Relaxed structures: Si4C3Ge

A uniaxial stress strained Si4C3Ge along [010]. Positive strain is tensile. Indices refer to the conventional cell of the ordered crystal (Amm2). The atoms and the rest of the lattice relaxed, so that the only stress is the imposed one.

Si4C3Ge (Amm2), +0.8% uniaxial strain along [010], relaxed in r2SCAN (VASP):
{"group": "Amm2", "cell": {"a": 3.203, "b": 6.714, "c": 9.419}, "sites": [["C", "2b", 0.5, 0, 0.5016], ["C", "4d", 0, 0.2469, 0.749], ["Ge", "2b", 0.5, 0, 0.0077], ["Si", "2a", 0, 0, 0.376], ["Si", "2a", 0, 0, 0.8436], ["Si", "4e", 0.5, 0.2229, 0.6366]]}

Si4C3Ge (Amm2), +0.8% uniaxial strain along [010], relaxed in PBEsol (GPAW):
{"group": "Amm2", "cell": {"a": 3.152, "b": 6.754, "c": 9.475}, "sites": [["C", "2b", 0.5, 0, 0.5003], ["C", "4d", 0, 0.2489, 0.7501], ["Ge", "2b", 0.5, 0, 0.0118], ["Si", "2a", 0, 0, 0.3742], ["Si", "2a", 0, 0, 0.8392], ["Si", "4e", 0.5, 0.2184, 0.6371]]}

Si4C3Ge (Amm2), +1.6% uniaxial strain along [010], relaxed in r2SCAN (VASP):
{"group": "Amm2", "cell": {"a": 3.199, "b": 6.768, "c": 9.395}, "sites": [["C", "2b", 0.5, 0, 0.5014], ["C", "4d", 0, 0.246, 0.749], ["Ge", "2b", 0.5, 0, 0.0088], ["Si", "2a", 0, 0, 0.3757], ["Si", "2a", 0, 0, 0.8435], ["Si", "4e", 0.5, 0.2224, 0.6363]]}

Si4C3Ge (Amm2), +1.6% uniaxial strain along [010], relaxed in PBEsol (GPAW):
{"group": "Amm2", "cell": {"a": 3.148, "b": 6.808, "c": 9.443}, "sites": [["C", "2b", 0.5, 0, 0.5001], ["C", "4d", 0, 0.2478, 0.7502], ["Ge", "2b", 0.5, 0, 0.0131], ["Si", "2a", 0, 0, 0.3737], ["Si", "2a", 0, 0, 0.8392], ["Si", "4e", 0.5, 0.2179, 0.6368]]}

Si4C3Ge (Amm2), +2.4% uniaxial strain along [010], relaxed in r2SCAN (VASP):
{"group": "Amm2", "cell": {"a": 3.194, "b": 6.821, "c": 9.373}, "sites": [["C", "2b", 0.5, 0, 0.5013], ["C", "4d", 0, 0.2451, 0.749], ["Ge", "2b", 0.5, 0, 0.0099], ["Si", "2a", 0, 0, 0.3754], ["Si", "2a", 0, 0, 0.8433], ["Si", "4e", 0.5, 0.222, 0.6361]]}

Si4C3Ge (Amm2), +2.4% uniaxial strain along [010], relaxed in PBEsol (GPAW):
{"group": "Amm2", "cell": {"a": 3.147, "b": 6.862, "c": 9.41}, "sites": [["C", "2b", 0.5, 0, 0.5], ["C", "4d", 0, 0.2468, 0.7502], ["Ge", "2b", 0.5, 0, 0.0142], ["Si", "2a", 0, 0, 0.3733], ["Si", "2a", 0, 0, 0.8392], ["Si", "4e", 0.5, 0.2175, 0.6364]]}

Si4C3Ge (Amm2), +2.4% uniaxial strain along [010], other dimensions held, relaxed in r2SCAN (VASP):
{"group": "Amm2", "cell": {"a": 3.206, "b": 6.821, "c": 9.44}, "sites": [["C", "2b", 0.5, 0, 0.5015], ["C", "4d", 0, 0.2447, 0.7488], ["Ge", "2b", 0.5, 0, 0.0091], ["Si", "2a", 0, 0, 0.3759], ["Si", "2a", 0, 0, 0.8436], ["Si", "4e", 0.5, 0.2224, 0.6361]]}

Si4C3Ge (Amm2), +2.4% uniaxial strain along [010], other dimensions held, relaxed in PBEsol (GPAW):
{"group": "Amm2", "cell": {"a": 3.156, "b": 6.862, "c": 9.507}, "sites": [["C", "2b", 0.5, 0, 0.5004], ["C", "4d", 0, 0.2465, 0.75], ["Ge", "2b", 0.5, 0, 0.0133], ["Si", "2a", 0, 0, 0.374], ["Si", "2a", 0, 0, 0.8393], ["Si", "4e", 0.5, 0.218, 0.6366]]}
